Relaxed structures: InGa3N4

One point defect at a time was put into InGa3N4: N vacancy (site 8 of 8); Ga vacancy (site 1 of 6). The perfect cell has 48 atoms. Its lattice was held, and the atoms relaxed.

InGa3N4 (P3m1), relaxed in r2SCAN+D3(BJ):
{"group": "P3m1", "cell": {"a": 3.257, "c": 21.378}, "sites": [["Ga", "1a", 0, 0, 0.122], ["Ga", "1a", 0, 0, 0.383], ["Ga", "1a", 0, 0, 0.6221], ["Ga", "1b", "1/3", "2/3", 0.0026], ["Ga", "1b", "1/3", "2/3", 0.5024], ["Ga", "1b", "1/3", "2/3", 0.7417], ["In", "1a", 0, 0, 0.8718], ["In", "1b", "1/3", "2/3", 0.2522], ["N", "1a", 0, 0, 0.0312], ["N", "1a", 0, 0, 0.2933], ["N", "1a", 0, 0, 0.5312], ["N", "1a", 0, 0, 0.7703], ["N", "1b", "1/3", "2/3", 0.1507], ["N", "1b", "1/3", "2/3", 0.4116], ["N", "1b", "1/3", "2/3", 0.6508], ["N", "1b", "1/3", "2/3", 0.9129]]}

A neutral N vacancy (site 8 of 8) in InGa3N4 (P3m1), 48-atom cell, relaxed in r2SCAN:
{"group": "P31m", "cell": {"a": 5.658, "c": 21.436}, "sites": [["Ga", "1a", 0, 0, 0.2582], ["Ga", "1a", 0, 0, 0.4979], ["Ga", "1a", 0, 0, 0.9965], ["Ga", "2b", "1/3", "2/3", 0.2582], ["Ga", "2b", "1/3", "2/3", 0.4993], ["Ga", "2b", "1/3", "2/3", 0.9955], ["Ga", "3c", 0, 0.328, 0.6191], ["Ga", "3c", 0, 0.3339, 0.3785], ["Ga", "3c", 0, 0.3407, 0.8753], ["In", "1a", 0, 0, 0.7613], ["In", "2b", "1/3", "2/3", 0.7454], ["In", "3c", 0, 0.3339, 0.1273], ["N", "1a", 0, 0, 0.0859], ["N", "1a", 0, 0, 0.3493], ["N", "1a", 0, 0, 0.5882], ["N", "2b", "1/3", "2/3", 0.0851], ["N", "2b", "1/3", "2/3", 0.3491], ["N", "2b", "1/3", "2/3", 0.5906], ["N", "2b", "1/3", "2/3", 0.8475], ["N", "3c", 0, 0.3194, 0.709], ["N", "3c", 0, 0.331, 0.9663], ["N", "3c", 0, 0.3334, 0.2289], ["N", "3c", 0, 0.3342, 0.4695]]}

A neutral N vacancy (site 8 of 8) in InGa3N4 (P3m1), 48-atom cell, relaxed in PBEsol:
{"group": "P31m", "cell": {"a": 5.653, "c": 21.426}, "sites": [["Ga", "1a", 0, 0, 0.258], ["Ga", "1a", 0, 0, 0.4979], ["Ga", "1a", 0, 0, 0.9966], ["Ga", "2b", "1/3", "2/3", 0.258], ["Ga", "2b", "1/3", "2/3", 0.4993], ["Ga", "2b", "1/3", "2/3", 0.9954], ["Ga", "3c", 0, 0.3281, 0.6192], ["Ga", "3c", 0, 0.3339, 0.3784], ["Ga", "3c", 0, 0.3392, 0.8752], ["In", "1a", 0, 0, 0.7614], ["In", "2b", "1/3", "2/3", 0.7457], ["In", "3c", 0, 0.334, 0.1274], ["N", "1a", 0, 0, 0.0861], ["N", "1a", 0, 0, 0.3492], ["N", "1a", 0, 0, 0.5884], ["N", "2b", "1/3", "2/3", 0.0851], ["N", "2b", "1/3", "2/3", 0.349], ["N", "2b", "1/3", "2/3", 0.5908], ["N", "2b", "1/3", "2/3", 0.8474], ["N", "3c", 0, 0.3194, 0.7093], ["N", "3c", 0, 0.3308, 0.9663], ["N", "3c", 0, 0.3335, 0.2287], ["N", "3c", 0, 0.3342, 0.4695]]}

A neutral Ga vacancy (site 1 of 6) in InGa3N4 (P3m1), 48-atom cell, spin-polarized, relaxed in r2SCAN:
{"group": "P31m", "cell": {"a": 5.658, "c": 21.436}, "sites": [["Ga", "1a", 0, 0, 0.4978], ["Ga", "1a", 0, 0, 0.9969], ["Ga", "2b", "1/3", "2/3", 0.2608], ["Ga", "2b", "1/3", "2/3", 0.4984], ["Ga", "2b", "1/3", "2/3", 0.9964], ["Ga", "3c", 0, 0.333, 0.8774], ["Ga", "3c", 0, 0.3331, 0.6173], ["Ga", "3c", 0, 0.3363, 0.3785], ["In", "1a", 0, 0, 0.7475], ["In", "2b", "1/3", "2/3", 0.7476], ["In", "3c", 0, 0.3343, 0.1274], ["N", "1a", 0, 0, 0.0871], ["N", "1a", 0, 0, 0.3591], ["N", "1a", 0, 0, 0.5887], ["N", "1a", 0, 0, 0.8487], ["N", "2b", "1/3", "2/3", 0.0855], ["N", "2b", "1/3", "2/3", 0.3507], ["N", "2b", "1/3", "2/3", 0.589], ["N", "2b", "1/3", "2/3", 0.8489], ["N", "3c", 0, 0.3326, 0.968], ["N", "3c", 0, 0.3334, 0.7068], ["N", "3c", 0, 0.3345, 0.4698], ["N", "3c", 0, 0.3883, 0.2253]]}

A neutral Ga vacancy (site 1 of 6) in InGa3N4 (P3m1), 48-atom cell, spin-polarized, relaxed in PBEsol:
{"group": "P31m", "cell": {"a": 5.653, "c": 21.426}, "sites": [["Ga", "1a", 0, 0, 0.4969], ["Ga", "1a", 0, 0, 0.9973], ["Ga", "2b", "1/3", "2/3", 0.2603], ["Ga", "2b", "1/3", "2/3", 0.4977], ["Ga", "2b", "1/3", "2/3", 0.9967], ["Ga", "3c", 0, 0.3329, 0.6167], ["Ga", "3c", 0, 0.3329, 0.8774], ["Ga", "3c", 0, 0.3348, 0.3779], ["In", "1a", 0, 0, 0.7477], ["In", "2b", "1/3", "2/3", 0.7478], ["In", "3c", 0, 0.3345, 0.1288], ["N", "1a", 0, 0, 0.0875], ["N", "1a", 0, 0, 0.3596], ["N", "1a", 0, 0, 0.5885], ["N", "1a", 0, 0, 0.8484], ["N", "2b", "1/3", "2/3", 0.0856], ["N", "2b", "1/3", "2/3", 0.3507], ["N", "2b", "1/3", "2/3", 0.5889], ["N", "2b", "1/3", "2/3", 0.8487], ["N", "3c", 0, 0.3325, 0.968], ["N", "3c", 0, 0.3334, 0.7067], ["N", "3c", 0, 0.3348, 0.4699], ["N", "3c", 0, 0.3871, 0.2256]]}

A neutral Ga vacancy (site 1 of 6) in InGa3N4 (P3m1), 48-atom cell, spin-polarized, relaxed in r2SCAN+D3(BJ):
{"group": "P31m", "cell": {"a": 5.64, "c": 21.378}, "sites": [["Ga", "1a", 0, 0, 0.4977], ["Ga", "1a", 0, 0, 0.9969], ["Ga", "2b", "1/3", "2/3", 0.2607], ["Ga", "2b", "1/3", "2/3", 0.4981], ["Ga", "2b", "1/3", "2/3", 0.9966], ["Ga", "3c", 0, 0.3331, 0.8775], ["Ga", "3c", 0, 0.3331, 0.6171], ["Ga", "3c", 0, 0.3364, 0.3783], ["In", "1a", 0, 0, 0.7476], ["In", "2b", "1/3", "2/3", 0.7477], ["In", "3c", 0, 0.3337, 0.1278], ["N", "1a", 0, 0, 0.0869], ["N", "1a", 0, 0, 0.3587], ["N", "1a", 0, 0, 0.5885], ["N", "1a", 0, 0, 0.8487], ["N", "2b", "1/3", "2/3", 0.0857], ["N", "2b", "1/3", "2/3", 0.3507], ["N", "2b", "1/3", "2/3", 0.5888], ["N", "2b", "1/3", "2/3", 0.8489], ["N", "3c", 0, 0.3327, 0.9681], ["N", "3c", 0, 0.3334, 0.7067], ["N", "3c", 0, 0.3343, 0.4696], ["N", "3c", 0, 0.3839, 0.2258]]}
